Relaxed structures: BiVO4

Films of BiVO4 with (110) faces were cut to different thicknesses. Each has the bulk's composition, and bare surfaces. The in-plane lattice was held at the bulk's, and all atoms relaxed.

The (110) surface of BiVO4 (I41/amd), 5.2 Å film, relaxed in r2SCAN (VASP):
12
Lattice="6.0929 0.0159 0 -2.6886 5.4676 0 0 0 17.4564" pbc="T T F"
O 1.309 0.452 6.512
O 2.096 5.031 6.512
V 0 0 7.415
Bi 1.702 2.742 7.636
O -0.244 1.54 8.343
O 3.648 3.944 8.343
O 2.802 1.548 9.113
O 0.602 3.936 9.113
Bi -1.344 2.734 9.821
V 3.046 0.008 10.041
O 4.355 0.46 10.944
O -0.951 5.023 10.944

The (110) surface of BiVO4 (I41/amd), 7.7 Å film, relaxed in r2SCAN (VASP):
18
Lattice="6.0929 0.0159 0 -2.6886 5.4676 0 0 0 20.0387" pbc="T T F"
O 1.331 0.455 6.518
O 2.074 5.028 6.518
V 0 0 7.418
Bi 1.702 2.742 7.58
O -0.173 1.524 8.364
O 3.578 3.959 8.364
O 2.791 1.43 9.096
O 0.614 4.053 9.096
V 3.046 0.008 10.019
Bi -1.344 2.734 10.019
O 4.435 0.41 10.942
O -1.03 5.074 10.942
O 0.259 2.221 11.675
O 3.145 3.263 11.675
Bi 0 0 12.459
V 1.702 2.742 12.621
O 1.885 1.347 13.521
O 1.52 4.136 13.521

The (110) surface of BiVO4 (I41/amd), 10.3 Å film, relaxed in r2SCAN (VASP):
24
Lattice="6.0929 0.0159 0 -2.6886 5.4676 0 0 0 22.6209" pbc="T T F"
O 1.321 0.45 6.494
O 2.084 5.033 6.494
V 0 0 7.395
Bi 1.702 2.742 7.581
O -0.198 1.531 8.336
O 3.603 3.953 8.336
O 2.804 1.471 9.059
O 0.601 4.012 9.059
Bi -1.344 2.734 9.895
V 3.046 0.008 9.99
O 4.39 0.421 10.922
O -0.986 5.063 10.922
O 0.358 2.329 11.699
O 3.046 3.155 11.699
V 1.702 2.742 12.631
Bi 0 0 12.726
O 1.945 1.278 13.562
O 1.459 4.205 13.562
O 4.947 1.219 14.285
O -1.543 4.264 14.285
Bi 3.046 0.008 15.04
V -1.344 2.734 15.226
O 3.428 2.299 16.127
O -0.024 3.184 16.127
